Computed properties of In4Al5Ga3P6As6 (P1)

This crystal was modelled from In2Ga4P3As3 (Cm; itself made from GaAs by substitution) by replacing 62.5% of the Ga by Al in an ordered pattern.

The geometry is from r2SCAN (VASP, 450 eV cutoff). Single-point runs followed with the hybrid PBE0 (VASP).

Computing times, on virtual CPUs of a shared Intel Xeon server
Method | k-points | One run
r2SCAN (VASP) | 3×3×2 | not given
MS2 (GPAW) | 3×3×2 | 23 min on 8 CPUs
PBE0 (VASP) | 2×2×1 | not given
One run is the wall time to compute the 24-atom cell from scratch, at fixed geometry with those k-points, plus any analysis of its bands, orbitals and charges, which differs between methods.

The formation energy's elemental references include orthorhombic P.

The crystal is triclinic (P1). Its primitive cell in extended XYZ format, in Å:
24
Lattice="-0.0085 4.0171 6.6321 0.009 4.0166 -6.6318 -10.486 -2.009 0.0138" pbc="T T T"
P -4.592 4.017 -0.7
P -4.595 -0.001 -0.699
P -2.184 4.018 -4.181
P -2.194 4.017 2.451
P -1.219 2.009 -0.868
P -1.217 6.025 -0.865
Ga -9.423 4.016 -0.04
Ga -2.293 -0.001 0.029
Ga -2.291 4.018 0.029
Al -9.429 -0.001 -0.045
Al -5.74 2.01 -0.022
Al -5.741 6.022 -0.022
Al -1.237 2.009 -3.298
Al -1.244 2.009 3.338
As -9.524 0 2.39
As -9.517 4.017 2.401
As -8.144 2.004 -0.713
As -8.145 6.028 -0.713
As -5.796 2.007 -4.232
As -5.804 2.008 2.4
In -8.206 2.012 -3.316
In -8.214 2.004 3.316
In -4.531 4.016 -3.25
In -4.54 4.016 3.384

At 0 K, the machine-learned potential PET-OMAD-S+D3(BJ) finds no imaginary vibration at the zone centre.

Band gap (eV): r2SCAN gives 1.09, PBE0 gives 2.20
Formation energy (eV/atom): r2SCAN gives −0.490
Volume per atom (Å³): r2SCAN gives 23.28
Harmonic-mean electron mass (m_e): r2SCAN gives 0.171

In r2SCAN the gap is direct in this ordered cell; the valence edge is mainly As p. The machine-learned potential PET-OMAD-S+D3(BJ) disagrees on the formation energy, giving −0.276 eV/atom. PBEsol in the program VASP disagrees on the formation energy, giving −0.325 eV/atom. The tight-binding model GFN1-xTB has no result, as it failed a test of convergence.